Relaxed structures: TiPt3

Biaxial strain was applied to TiPt3 in the (0001) plane. Positive strain is tensile. The atoms and the rest of the lattice relaxed, so that the only stress is the imposed one.

TiPt3 (P63/mmc), -2% biaxial strain in the (0001) plane, relaxed in r2SCAN (VASP):
{"group": "P6_3/mmc", "cell": {"a": 5.445, "c": 9.198}, "sites": [["Pt", "6g", 0, 0.5, 0], ["Pt", "6h", 0.167, 0.3341, 0.75], ["Ti", "2a", 0, 0, 0], ["Ti", "2c", "1/3", "2/3", 0.25]]}

TiPt3 (P63/mmc), -2% biaxial strain in the (0001) plane, relaxed in PBEsol (VASP):
{"group": "P6_3/mmc", "cell": {"a": 5.408, "c": 9.133}, "sites": [["Pt", "6g", 0, 0.5, 0], ["Pt", "6h", 0.1671, 0.3342, 0.75], ["Ti", "2a", 0, 0, 0], ["Ti", "2c", "1/3", "2/3", 0.25]]}

TiPt3 (P63/mmc), -1% biaxial strain in the (0001) plane, relaxed in r2SCAN (VASP):
{"group": "P6_3/mmc", "cell": {"a": 5.5, "c": 9.12}, "sites": [["Pt", "6g", 0, 0.5, 0], ["Pt", "6h", 0.1669, 0.3339, 0.75], ["Ti", "2a", 0, 0, 0], ["Ti", "2c", "1/3", "2/3", 0.25]]}

TiPt3 (P63/mmc), -1% biaxial strain in the (0001) plane, relaxed in PBEsol (VASP):
{"group": "P6_3/mmc", "cell": {"a": 5.463, "c": 9.058}, "sites": [["Pt", "6g", 0, 0.5, 0], ["Pt", "6h", 0.167, 0.334, 0.75], ["Ti", "2a", 0, 0, 0], ["Ti", "2c", "1/3", "2/3", 0.25]]}

TiPt3 (P63/mmc), +1% biaxial strain in the (0001) plane, relaxed in r2SCAN (VASP):
{"group": "P6_3/mmc", "cell": {"a": 5.612, "c": 8.977}, "sites": [["Pt", "6g", 0, 0.5, 0], ["Pt", "6h", 0.1666, 0.3332, 0.75], ["Ti", "2a", 0, 0, 0], ["Ti", "2c", "1/3", "2/3", 0.25]]}

TiPt3 (P63/mmc), +1% biaxial strain in the (0001) plane, relaxed in PBEsol (VASP):
{"group": "P6_3/mmc", "cell": {"a": 5.573, "c": 8.92}, "sites": [["Pt", "6g", 0, 0.5, 0], ["Pt", "6h", 0.1668, 0.3336, 0.75], ["Ti", "2a", 0, 0, 0], ["Ti", "2c", "1/3", "2/3", 0.25]]}

TiPt3 (P63/mmc), +2% biaxial strain in the (0001) plane, relaxed in r2SCAN (VASP):
{"group": "P6_3/mmc", "cell": {"a": 5.667, "c": 8.909}, "sites": [["Pt", "6g", 0, 0.5, 0], ["Pt", "6h", 0.1664, 0.3327, 0.75], ["Ti", "2a", 0, 0, 0], ["Ti", "2c", "1/3", "2/3", 0.25]]}

TiPt3 (P63/mmc), +2% biaxial strain in the (0001) plane, relaxed in PBEsol (VASP):
{"group": "P6_3/mmc", "cell": {"a": 5.629, "c": 8.854}, "sites": [["Pt", "6g", 0, 0.5, 0], ["Pt", "6h", 0.1666, 0.3332, 0.75], ["Ti", "2a", 0, 0, 0], ["Ti", "2c", "1/3", "2/3", 0.25]]}

TiPt3 (P63/mmc), +2% biaxial strain in the (0001) plane, other dimensions held, relaxed in r2SCAN (VASP):
{"group": "P6_3/mmc", "cell": {"a": 5.667, "c": 9.047}, "sites": [["Pt", "6g", 0, 0.5, 0], ["Pt", "6h", 0.1667, 0.3333, 0.75], ["Ti", "2a", 0, 0, 0], ["Ti", "2c", "1/3", "2/3", 0.25]]}

TiPt3 (P63/mmc), +2% biaxial strain in the (0001) plane, other dimensions held, relaxed in PBEsol (VASP):
{"group": "P6_3/mmc", "cell": {"a": 5.629, "c": 8.988}, "sites": [["Pt", "6g", 0, 0.5, 0], ["Pt", "6h", 0.1669, 0.3338, 0.75], ["Ti", "2a", 0, 0, 0], ["Ti", "2c", "1/3", "2/3", 0.25]]}
